Relaxed structures: HfTaMn2

In HfTaMn2, a fraction x of the Mn atoms was replaced by Ru. Every composition used one cell of 16 atoms with 8 of these sites, and the atoms and the lattice relaxed.

HfTaMn2 (Fm-3m), spin-polarized, relaxed in r2SCAN:
{"group": "Fm-3m", "cell": {"a": 6.184}, "sites": [["Hf", "4a", 0, 0, 0], ["Mn", "8c", 0.25, 0.25, 0.25], ["Ta", "4b", 0, 0, 0.5]]}

Hf4Ta4Mn7Ru (P-43m), spin-polarized, relaxed in PBEsol:
{"group": "P-43m", "cell": {"a": 6.164}, "sites": [["Hf", "4e", 0.248, 0.248, 0.752], ["Mn", "1a", 0, 0, 0], ["Mn", "3c", 0, 0.5, 0.5], ["Mn", "3d", 0, 0, 0.5], ["Ru", "1b", 0.5, 0.5, 0.5], ["Ta", "4e", 0.2475, 0.2475, 0.2475]]}

Hf4Ta4Mn3Ru5 (P-43m), relaxed in PBEsol:
{"group": "P-43m", "cell": {"a": 6.27}, "sites": [["Hf", "4e", 0.2515, 0.2515, 0.7485], ["Mn", "3c", 0, 0.5, 0.5], ["Ru", "1a", 0, 0, 0], ["Ru", "1b", 0.5, 0.5, 0.5], ["Ru", "3d", 0, 0, 0.5], ["Ta", "4e", 0.2525, 0.2525, 0.2525]]}

HfTaRu2 (Fm-3m), relaxed in r2SCAN:
{"group": "Fm-3m", "cell": {"a": 6.378}, "sites": [["Hf", "4a", 0, 0, 0], ["Ru", "8c", 0.25, 0.25, 0.25], ["Ta", "4b", 0, 0, 0.5]]}

HfTaRu2 (Fm-3m), relaxed in PBEsol:
{"group": "Fm-3m", "cell": {"a": 6.343}, "sites": [["Hf", "4a", 0, 0, 0], ["Ru", "8c", 0.25, 0.25, 0.25], ["Ta", "4b", 0, 0, 0.5]]}
